Computed properties of HfPdNiZn (F-43m)

This crystal was derived from TiPdNiGa (F-43m) by replacing Ti by Hf, then replacing Ga by Zn.

r2SCAN: meta-GGA DFT (VASP), gave the structure
HSE06: hybrid DFT (VASP), at the r2SCAN geometry
RPA@r2SCAN: random-phase approximation (VASP), at the r2SCAN geometry
MACE-MPA-0: machine-learned potential, relaxed for itself

Computing times, on virtual CPUs of a shared Intel Xeon server
Method | k-points | One run
r2SCAN (VASP) | 11×11×11 | not given
r2SCAN (GPAW) | 11×11×11 | 8.6 min on 8 CPUs
MS2 (GPAW) | 11×11×11 | 11 min on 2 CPUs
OFR2 (VASP) | 11×11×11 | not given
HSE06 (VASP) | 10×10×10 | not given
RPA@r2SCAN (VASP) | n/a | not given
MACE-MPA-0 | n/a | under 1 s on 1 CPU
One run is the wall time to compute the 4-atom cell from scratch, at fixed geometry with those k-points, plus any analysis of its bands, orbitals and charges, which differs between methods. HSE06 (VASP) takes its exact exchange from every second k-point along each axis. The RPA's time for a cell covers about twenty starts of its program, on the primitive cell and several k-meshes, which count as one run.

The properties listed below are for a state with no moment on Ni. The RPA's numerical error is about 5 meV per atom in a crystal with a clear gap and 15 in one without, or at times three times that, so it doesn't resolve smaller differences. Its formation energies count from magnetic elements whose own energies can be 0.1 to 0.2 eV per atom off. HSE06 tends to make a metal's bands too wide and its moments too large, so a GGA is often nearer to measurement. The density of states is a broadened average over interpolated bands, and can be 20% or more from the value at the Fermi level itself. The k-mesh alone can make changes of about 3% in the density of states, so its trend here is hardly resolved.

Method | Formation energy (eV/atom) | Volume per atom (Å³) | Density of states within 0.4 eV of E_F (states/eV per atom)
r2SCAN | −0.530 | 14.84 | 0.58
HSE06 | n/a | n/a | 0.47
RPA@r2SCAN | −0.526 | n/a | n/a
MACE-MPA-0 | −0.517 | 15.26 | n/a

It has no band gap in r2SCAN. It has none in HSE06 either.

At 0 K, MACE-MPA-0 finds almost no stiffness against one strain.

The crystal is cubic (F-43m). Its primitive cell in extended XYZ format, in Å:
4
Lattice="0 3.0959 3.0959 3.0959 0 3.0959 3.0959 3.0959 0" pbc="T T T"
Hf 0 0 0
Ni 4.644 4.644 4.644
Zn 3.096 3.096 3.096
Pd 1.548 1.548 1.548